Relaxed structures: Hf4Nb2C3N3

One point defect at a time was put into Hf4Nb2C3N3: Nb vacancy (next to 4 C and 2 N); Hf-on-Nb antisite (next to 4 C and 2 N). The perfect cell has 24 atoms. Its lattice was held, and the atoms relaxed.

Hf4Nb2C3N3 (P2/m), relaxed in r2SCAN:
{"group": "P2/m", "cell": {"a": 5.573, "b": 3.214, "c": 7.831, "beta": 90.02}, "sites": [["C", "1h", 0.5, 0.5, 0.5], ["C", "2m", 0.3311, 0, 0.8368], ["Hf", "2m", 0.3373, 0, 0.3276], ["Hf", "2n", 0.1699, 0.5, 0.6732], ["N", "1c", 0, 0, 0.5], ["N", "2n", 0.1653, 0.5, 0.1663], ["Nb", "1a", 0, 0, 0], ["Nb", "1e", 0.5, 0.5, 0]]}

Hf4Nb2C3N3 (P2/m), relaxed in PBEsol:
{"group": "P2/m", "cell": {"a": 5.531, "b": 3.192, "c": 7.788, "beta": 90.01}, "sites": [["C", "1h", 0.5, 0.5, 0.5], ["C", "2m", 0.3315, 0, 0.8379], ["Hf", "2m", 0.3363, 0, 0.3282], ["Hf", "2n", 0.169, 0.5, 0.6724], ["N", "1c", 0, 0, 0.5], ["N", "2n", 0.1657, 0.5, 0.164], ["Nb", "1a", 0, 0, 0], ["Nb", "1e", 0.5, 0.5, 0]]}

Hf4Nb2C3N3 (P2/m), relaxed in r2SCAN+SOC:
{"group": "P2/m", "cell": {"a": 5.571, "b": 3.212, "c": 7.828, "beta": 90.01}, "sites": [["C", "1h", 0.5, 0.5, 0.5], ["C", "2m", 0.331, 0, 0.8366], ["Hf", "2m", 0.3373, 0, 0.3276], ["Hf", "2n", 0.1699, 0.5, 0.6732], ["N", "1c", 0, 0, 0.5], ["N", "2n", 0.1653, 0.5, 0.1665], ["Nb", "1a", 0, 0, 0], ["Nb", "1e", 0.5, 0.5, 0]]}

A neutral Nb vacancy (next to 4 C and 2 N) in Hf4Nb2C3N3 (P2/m), 24-atom cell, relaxed in r2SCAN:
{"group": "C2/m", "cell": {"a": 11.146, "b": 6.428, "c": 9.61, "beta": 125.43}, "sites": [["C", "4i", 0.2478, 0, 0.4985], ["C", "8j", 0.0056, 0.2576, 0.8348], ["Hf", "4i", 0.0024, 0.5, 0.3355], ["Hf", "4i", 0.0039, 0, 0.6788], ["Hf", "8j", 0.2397, 0.2463, 0.3197], ["N", "4h", 0, 0.2492, 0.5], ["N", "4i", 0.2393, 0.5, 0.829], ["N", "4i", 0.2492, 0.5, 0.1648], ["Nb", "2b", 0, 0.5, 0], ["Nb", "4e", 0.25, 0.25, 0]]}

A neutral Nb vacancy (next to 4 C and 2 N) in Hf4Nb2C3N3 (P2/m), 24-atom cell, relaxed in PBEsol:
{"group": "C2/m", "cell": {"a": 11.061, "b": 6.385, "c": 9.551, "beta": 125.38}, "sites": [["C", "4i", 0.2479, 0, 0.4989], ["C", "8j", 0.006, 0.2565, 0.8367], ["Hf", "4i", 0.0023, 0.5, 0.3353], ["Hf", "4i", 0.0037, 0, 0.6775], ["Hf", "8j", 0.2411, 0.2464, 0.3208], ["N", "4h", 0, 0.2493, 0.5], ["N", "4i", 0.2411, 0.5, 0.8318], ["N", "4i", 0.2482, 0.5, 0.1629], ["Nb", "2b", 0, 0.5, 0], ["Nb", "4e", 0.25, 0.25, 0]]}

A neutral Nb vacancy (next to 4 C and 2 N) in Hf4Nb2C3N3 (P2/m), 24-atom cell, relaxed in r2SCAN+SOC:
{"group": "C2/m", "cell": {"a": 11.141, "b": 6.425, "c": 9.607, "beta": 125.43}, "sites": [["C", "4i", 0.2478, 0.5, 0.4985], ["C", "8j", 0.0055, 0.2424, 0.8347], ["Hf", "4i", 0.0024, 0, 0.3356], ["Hf", "4i", 0.004, 0.5, 0.6788], ["Hf", "8j", 0.2396, 0.2537, 0.3197], ["N", "4h", 0, 0.2507, 0.5], ["N", "4i", 0.2392, 0, 0.8289], ["N", "4i", 0.2493, 0, 0.1651], ["Nb", "2a", 0, 0, 0], ["Nb", "4e", 0.25, 0.25, 0]]}

A neutral Hf-on-Nb antisite (next to 4 C and 2 N) in Hf4Nb2C3N3 (P2/m), 24-atom cell, relaxed in r2SCAN:
{"group": "C2/m", "cell": {"a": 11.146, "b": 6.428, "c": 9.61, "beta": 125.43}, "sites": [["C", "4i", 0.25, 0, 0.5001], ["C", "8j", 0.0026, 0.2509, 0.8354], ["Hf", "2a", 0, 0, 0], ["Hf", "4i", 0.0016, 0, 0.6719], ["Hf", "4i", 0.0024, 0.5, 0.6723], ["Hf", "8j", 0.2458, 0.2511, 0.3292], ["N", "4h", 0, 0.2498, 0.5], ["N", "4i", 0.2493, 0, 0.8334], ["N", "4i", 0.25, 0, 0.1666], ["Nb", "2b", 0, 0.5, 0], ["Nb", "4e", 0.25, 0.25, 0]]}

A neutral Hf-on-Nb antisite (next to 4 C and 2 N) in Hf4Nb2C3N3 (P2/m), 24-atom cell, relaxed in PBEsol:
{"group": "C2/m", "cell": {"a": 11.061, "b": 6.385, "c": 9.551, "beta": 125.38}, "sites": [["C", "4i", 0.2499, 0, 0.5], ["C", "8j", 0.0031, 0.2515, 0.8362], ["Hf", "2a", 0, 0, 0], ["Hf", "4i", 0.0017, 0, 0.6713], ["Hf", "4i", 0.002, 0.5, 0.6711], ["Hf", "8j", 0.2464, 0.251, 0.3294], ["N", "4h", 0, 0.2497, 0.5], ["N", "4i", 0.2495, 0.5, 0.1645], ["N", "4i", 0.2497, 0, 0.1649], ["Nb", "2b", 0, 0.5, 0], ["Nb", "4e", 0.25, 0.25, 0]]}

A neutral Hf-on-Nb antisite (next to 4 C and 2 N) in Hf4Nb2C3N3 (P2/m), 24-atom cell, relaxed in r2SCAN+SOC:
{"group": "C2/m", "cell": {"a": 11.141, "b": 6.425, "c": 9.607, "beta": 125.43}, "sites": [["C", "4i", 0.25, 0, 0.4999], ["C", "8j", 0.0025, 0.2492, 0.8353], ["Hf", "2b", 0, 0.5, 0], ["Hf", "4i", 0.0016, 0.5, 0.6719], ["Hf", "4i", 0.0024, 0, 0.6723], ["Hf", "8j", 0.2458, 0.2489, 0.3292], ["N", "4h", 0, 0.2502, 0.5], ["N", "4i", 0.2492, 0.5, 0.8332], ["N", "4i", 0.25, 0, 0.8333], ["Nb", "2a", 0, 0, 0], ["Nb", "4e", 0.25, 0.25, 0]]}
